Relaxed structures: MgHg3ZnTe5

One point defect at a time was put into MgHg3ZnTe5: Hg vacancy (site 1 of 3); Zn-on-Hg antisite (site 3 of 3). The perfect cell has 30 atoms. Its lattice was held, and the atoms relaxed.

A neutral Hg vacancy (site 1 of 3) in MgHg3ZnTe5 (Imm2), 30-atom cell, spin-polarized, relaxed in PBEsol (VASP):
29
Lattice="-4.544 0 4.5432 4.544 0 9.0864 -2.272 15.9591 2.2716" pbc="T T T"
Mg -2.166 0.184 2.272
Zn -2.271 6.233 2.328
Hg -2.262 12.794 2.264
Te 0.011 1.9 2.564
Hg -4.539 9.391 4.544
Hg 0 9.378 4.543
Te -2.268 11.084 4.543
Te -2.079 4.809 4.554
Hg -4.438 3.253 4.664
Te -0.011 1.9 6.522
Mg 2.166 0.184 6.815
Mg -2.272 0.272 6.815
Zn -2.272 6.197 6.815
Te -4.538 7.695 6.804
Te -0.006 7.695 6.826
Hg -2.272 12.808 6.815
Te -4.546 14.481 6.836
Te 0.002 14.481 6.794
Hg -0.106 3.253 8.966
Te -2.465 4.809 9.075
Te 2.272 4.899 9.086
Hg -0.005 9.391 9.086
Te -2.276 11.084 9.087
Zn -2.273 6.233 11.301
Te 0 1.697 11.358
Te 0 7.691 11.358
Hg -2.282 12.794 11.365
Te 0 14.465 11.358
Te -2.272 11.078 13.63

A neutral Zn-on-Hg antisite (site 3 of 3) in MgHg3ZnTe5 (Imm2), 30-atom cell, relaxed in PBEsol (VASP):
30
Lattice="-4.544 0 4.5432 4.544 0 9.0864 -2.272 15.9591 2.2716" pbc="T T T"
Te -0.017 1.625 2.276
Zn -2.272 6.386 2.272
Zn -2.272 12.721 2.272
Te -2.271 11.179 4.429
Hg -4.544 3.304 4.543
Hg 0.008 3.297 4.549
Te -2.265 4.972 4.547
Hg -4.544 9.508 4.543
Hg -0.015 9.481 4.523
Mg -4.544 15.935 4.543
Mg -2.29 0.01 6.786
Mg 2.29 0.01 6.844
Te 0 1.607 6.815
Zn -2.264 6.395 6.815
Te -4.54 7.8 6.799
Te 0 7.825 6.815
Hg -2.303 12.752 6.778
Te -4.681 14.299 6.812
Te 0 14.397 6.815
Hg -0.008 3.297 9.081
Te -2.272 4.979 9.086
Te 2.265 4.972 9.082
Hg 0.015 9.481 9.107
Te -2.272 11.123 9.086
Te 0.017 1.625 11.354
Zn -2.28 6.395 11.358
Te -0.004 7.8 11.373
Hg -2.241 12.752 11.395
Te 0.137 14.299 11.361
Te -2.273 11.179 13.744
